Computed properties of Lu3NbN4 (Cmmm)

This crystal was built from Sc3NbN4 (Cmmm) by replacing Sc by Lu.

How was it computed?
r2SCAN: meta-GGA DFT (our DFT code), gave the structure
HSE06: hybrid DFT (our DFT code), relaxed for itself
PBEsol: plane-wave DFT (our DFT code), relaxed for itself
SevenNet-0: machine-learned potential, relaxed for itself

Computing times, on virtual CPUs of a shared AMD EPYC server
Method | k-points | One run
r2SCAN (our DFT code) | 7×7×12 | 62 s on 1 CPU
r2SCAN (VASP) | 7×7×12 | not given
PBEsol (our DFT code) | 7×7×12 | 52 s on 1 CPU
r2SCAN+SOC (our DFT code) | 7×7×12 | 77 s on 2 CPUs
HSE06 (our DFT code) | 6×6×10 | 98 s on 6 CPUs
SevenNet-0 | n/a | under 1 s on 1 CPU
PBEsol+DMFT (w2dynamics) | 10×6×6 | not given
One run is the wall time to compute the 8-atom cell from scratch, at fixed geometry with those k-points, plus any analysis of its bands, orbitals and charges, which differs between methods. DMFT's k-points and times are for primitive cells, which can have fewer atoms, and one run covers its bands and all the iterations of its loop.

HSE06 tends to make a metal's bands too wide and its moments too large, so a GGA is often nearer to measurement. The density of states is a broadened average over interpolated bands, and can be 20% or more from the value at the Fermi level itself.

Where are the atoms?
The crystal is orthorhombic, Cmmm (No. 65), with a = 6.574 Å, b = 9.240 Å, c = 3.260 Å. Its sites are N 4h (0.260, 0, 1/2), 4i (0, 0.257, 0); Lu 2a (0, 0, 0), 4f (1/4, 1/4, 1/2); Nb 2b (0, 1/2, 0).

What does the calculation predict?
Property | r2SCAN | HSE06 | PBEsol | SevenNet-0
Formation energy (eV/atom) | −1.848 | −1.665 | −1.769 | −1.700
Volume per atom (Å³) | 12.37 | 12.40 | 12.11 | 12.57
Bulk modulus (GPa) | n/a | n/a | 223 | 194
Density of states at E_F (states/eV per atom) | 0.24 | 0.19 | 0.24 | n/a
Shear modulus (GPa) | n/a | n/a | 168 | 93
Debye temperature from elasticity (K) | n/a | n/a | 545 | 412
Highest phonon at Γ (cm⁻¹) | n/a | n/a | 607 | 558

It has no band gap in r2SCAN, and the states at the Fermi level are mainly Nb d and Lu d. It has none in HSE06 either. Dynamical mean-field theory (PBEsol+DMFT in w2dynamics; U = 3.1 eV and J = 0.48 eV on Nb d; a static U of 6 eV on N p; no 4f states) describes the paramagnet at 600 K. Such results depend on U and J, and some true Mott insulators stay metals. The paramagnet is a Fermi liquid. It has a mass enhancement of 1.1 and no large unscreened d moment.

What is known of its stability?
At 0 K, SevenNet-0 finds no imaginary vibration in a supercell of 16 atoms.